Relaxed structures: HfZr3O8

Biaxial strain was applied to HfZr3O8 in the (001) plane. Positive strain is tensile. Indices refer to the conventional cell of the ordered crystal (P1). The atoms and the rest of the lattice relaxed, so that the only stress is the imposed one.

HfZr3O8 (P1), relaxed in r2SCAN (VASP):
12
Lattice="0.0081 -0.0004 -5.2705 0.0173 -5.0593 -0.0002 -5.0838 0.0013 -0.0002" pbc="T T T"
Hf -3.744 -3.699 -5.097
O -1.944 -4.71 -4.575
O -5.016 -2.346 -4.058
O -2.486 -2.351 -3.853
O -4.461 -4.707 -3.36
Zr -1.209 -3.709 -2.795
Zr -3.763 -1.342 -2.469
O -1.918 -0.368 -1.945
O -5.014 -2.72 -1.405
O -2.486 -2.731 -1.204
O -4.471 -0.323 -0.709
Zr -1.22 -1.344 -0.156

HfZr3O8 (P1), -0.75% biaxial strain in the (001) plane, relaxed in r2SCAN (VASP):
12
Lattice="0.0072 0.0003 -5.2974 0.0172 -5.0216 0.0005 -5.0462 0.0012 -0.0009" pbc="T T T"
Hf -3.724 -3.667 -5.119
O -1.912 -4.66 -4.608
O -4.989 -2.319 -4.073
O -2.478 -2.322 -3.88
O -4.411 -4.658 -3.366
Zr -1.208 -3.677 -2.813
Zr -3.743 -1.336 -2.477
O -1.888 -0.377 -1.966
O -4.988 -2.711 -1.406
O -2.478 -2.72 -1.217
O -4.421 -0.334 -0.702
Zr -1.218 -1.338 -0.161

HfZr3O8 (P1), -0.75% biaxial strain in the (001) plane, relaxed in PBEsol (VASP):
12
Lattice="0.0074 0.0001 -5.273 0.0159 -5.0025 0.0004 -5.0225 0 -0.0007" pbc="T T T"
Hf -3.714 -3.65 -5.094
O -1.894 -4.633 -4.592
O -4.968 -2.302 -4.042
O -2.467 -2.304 -3.873
O -4.385 -4.632 -3.342
Zr -1.21 -3.66 -2.805
Zr -3.732 -1.335 -2.462
O -1.874 -0.384 -1.961
O -4.965 -2.711 -1.39
O -2.465 -2.717 -1.224
O -4.395 -0.349 -0.692
Zr -1.219 -1.337 -0.165

HfZr3O8 (P1), +0.75% biaxial strain in the (001) plane, relaxed in r2SCAN (VASP):
12
Lattice="0.0089 -0.0009 -5.2439 0.0174 -5.0975 -0.0006 -5.1225 0.0012 0.0005" pbc="T T T"
Hf -3.766 -3.73 -5.074
O -1.975 -4.759 -4.542
O -5.043 -2.373 -4.042
O -2.495 -2.38 -3.827
O -4.512 -4.754 -3.353
Zr -1.211 -3.741 -2.777
Zr -3.784 -1.349 -2.46
O -1.949 -0.359 -1.925
O -5.042 -2.731 -1.404
O -2.495 -2.743 -1.192
O -4.521 -0.313 -0.716
Zr -1.222 -1.349 -0.151

HfZr3O8 (P1), +0.75% biaxial strain in the (001) plane, relaxed in PBEsol (VASP):
12
Lattice="0.0091 -0.0009 -5.2166 0.0161 -5.0781 -0.0006 -5.0984 0 0.0007" pbc="T T T"
Hf -3.756 -3.713 -5.046
O -1.958 -4.732 -4.522
O -5.021 -2.357 -4.008
O -2.482 -2.362 -3.82
O -4.487 -4.729 -3.328
Zr -1.212 -3.724 -2.766
Zr -3.773 -1.348 -2.443
O -1.937 -0.364 -1.919
O -5.018 -2.731 -1.385
O -2.48 -2.739 -1.2
O -4.496 -0.327 -0.707
Zr -1.223 -1.348 -0.154

HfZr3O8 (P1), +1.5% biaxial strain in the (001) plane, relaxed in r2SCAN (VASP):
12
Lattice="0.0096 -0.0014 -5.2178 0.0176 -5.1354 -0.0011 -5.1606 0.0012 0.0012" pbc="T T T"
Hf -3.79 -3.762 -5.051
O -2.002 -4.803 -4.513
O -5.073 -2.398 -4.026
O -2.505 -2.406 -3.803
O -4.558 -4.798 -3.344
Zr -1.214 -3.773 -2.76
Zr -3.807 -1.356 -2.451
O -1.975 -0.353 -1.908
O -5.072 -2.744 -1.401
O -2.506 -2.757 -1.181
O -4.566 -0.306 -0.72
Zr -1.227 -1.356 -0.147

HfZr3O8 (P1), +1.5% biaxial strain in the (001) plane, relaxed in PBEsol (VASP):
12
Lattice="0.0099 -0.0013 -5.1894 0.0162 -5.1159 -0.001 -5.1363 0 0.0015" pbc="T T T"
Hf -3.779 -3.744 -5.022
O -1.986 -4.777 -4.491
O -5.049 -2.382 -3.99
O -2.492 -2.389 -3.795
O -4.533 -4.774 -3.319
Zr -1.216 -3.756 -2.748
Zr -3.795 -1.355 -2.434
O -1.964 -0.358 -1.9
O -5.046 -2.744 -1.381
O -2.49 -2.752 -1.189
O -4.542 -0.319 -0.711
Zr -1.227 -1.353 -0.15

HfZr3O8 (P1), +1.5% biaxial strain in the (001) plane, other dimensions held, relaxed in r2SCAN (VASP):
12
Lattice="0.008 -0.0005 -5.2703 0.0176 -5.1354 -0.0002 -5.1606 0.0012 -0.0004" pbc="T T T"
Hf -3.785 -3.764 -5.1
O -2.008 -4.813 -4.554
O -5.074 -2.406 -4.086
O -2.506 -2.414 -3.823
O -4.563 -4.807 -3.382
Zr -1.209 -3.774 -2.788
Zr -3.803 -1.354 -2.475
O -1.981 -0.343 -1.923
O -5.073 -2.734 -1.436
O -2.507 -2.748 -1.175
O -4.572 -0.296 -0.733
Zr -1.222 -1.354 -0.151

HfZr3O8 (P1), +1.5% biaxial strain in the (001) plane, other dimensions held, relaxed in PBEsol (VASP):
12
Lattice="0.0083 -0.0003 -5.2443 0.0162 -5.1159 0 -5.1363 0 0" pbc="T T T"
Hf -3.776 -3.746 -5.074
O -1.991 -4.785 -4.534
O -5.051 -2.388 -4.048
O -2.494 -2.395 -3.821
O -4.537 -4.781 -3.359
Zr -1.212 -3.756 -2.778
Zr -3.792 -1.353 -2.459
O -1.969 -0.349 -1.917
O -5.047 -2.737 -1.412
O -2.491 -2.745 -1.186
O -4.546 -0.311 -0.724
Zr -1.223 -1.353 -0.153
